Crystal record: Mg3Zn2Se2Te3 (R3m)

Mg3Zn2Se2Te3 was derived from Cd3Zn2Se2Te3 (R3m; itself made from CdTe by substitution) by replacing Cd by Mg.

How was it computed?
The geometry is from r2SCAN (VASP, 450 eV cutoff) under symmetry constraints. Single-point runs followed with the hybrid HSE06 (VASP). Values from PBEsol (VASP) follow a separate relaxation.

Computing times, on virtual CPUs of a shared Intel Xeon server
Method | k-points | One run
r2SCAN (VASP) | 7×7×7 | 5.1 min on 4 CPUs
PBEsol (VASP) | 7×7×7 | 4.3 min on 1 CPU
LAK (VASP) | 7×7×7 | 33 min on 2 CPUs
MS0 (VASP) | 7×7×7 | 8.7 min on 2 CPUs
HSE06 (VASP) | 4×4×4 | 6.6 min on 16 CPUs
One run is the wall time to compute the 10-atom cell from scratch, at fixed geometry with those k-points, plus any analysis of its bands, orbitals and charges, which differs between methods.

Spin-orbit coupling is left out of the properties listed below, though the crystal holds Te.

Where are the atoms?
The crystal is trigonal (R3m). Its primitive cell in extended XYZ format, in Å:
10
Lattice="3.7453 0 -2.1624 0 0 -4.3247 1.2484 17.6888 2.1624" pbc="T T T"
Zn 1.248 17.599 -2.162
Zn 1.248 7.342 -2.162
Se 1.248 9.808 -2.162
Se 3.745 13.139 -2.162
Mg 2.497 3.641 -4.325
Mg 3.745 10.559 -2.162
Mg 2.497 13.908 0
Te 3.745 2.56 -2.162
Te 2.497 6.443 -4.325
Te 2.497 16.712 0

What does the calculation predict?
Property | r2SCAN | HSE06 | PBEsol
Band gap (eV) | 1.98 | 2.32 | 1.33
Formation energy (eV/atom) | −0.999 | n/a | −0.786
Volume per atom (Å³) | 28.65 | n/a | 28.33
Harmonic-mean electron mass (m_e) | 0.157 | n/a | 0.126
Harmonic-mean hole mass (m_e) | 0.39 | n/a | 0.34

In r2SCAN the gap is direct; the valence edge is mainly Te p; the conduction edge is mainly Zn s and Te s.

What is known of its stability?
At 0 K, the machine-learned potential PET-OMAD-S finds no imaginary vibration in a supercell of 40 atoms.